Ga3AlAs2Bi2 (P3m1)

Ga3AlAs2Bi2 was derived from Ga3AlAs2Sb2 (P3m1; itself made from GaAs by substitution) by replacing Sb by Bi.

Method
Structure relaxed by PBE in the program VASP. Relaxed separately: the machine-learned potential PET-MAD-S 1.6.

Computing times, on virtual CPUs of a shared server
Method | k-points | One run
PBE (VASP) | 7×7×2 | not given
SCAN (GPAW) | 7×7×2 | 3.1 min on 2 CPUs
PET-MAD-S 1.6 | n/a | under 1 s on 1 CPU
One run is the wall time to compute the 8-atom cell from scratch, at fixed geometry with those k-points, plus any analysis of its bands, orbitals and charges, which differs between methods.

Structure
The crystal is trigonal (P3m1). Its primitive cell in extended XYZ format, in Å:
8
Lattice="4.2927 0 0 -2.1464 3.7176 0 0 0 14.1944" pbc="T T T"
Al 0 2.478 6.929
Ga 2.146 1.239 3.718
Ga 0 2.478 14.043
Ga 2.146 1.239 10.805
As 2.146 1.239 6.231
As 2.146 1.239 13.31
Bi 0 2.478 2.641
Bi 0 2.478 9.719

Stability
At 0 K, PET-MAD-S 1.6 finds no imaginary vibration in a supercell of 32 atoms.

Properties
Formation energy (eV/atom): PBE gives −0.108, PET-MAD-S 1.6 gives −0.187
Volume per atom (Å³): PBE gives 28.32, PET-MAD-S 1.6 gives 27.32
Bulk modulus (GPa): PET-MAD-S 1.6 gives 52

It has no band gap in PBE.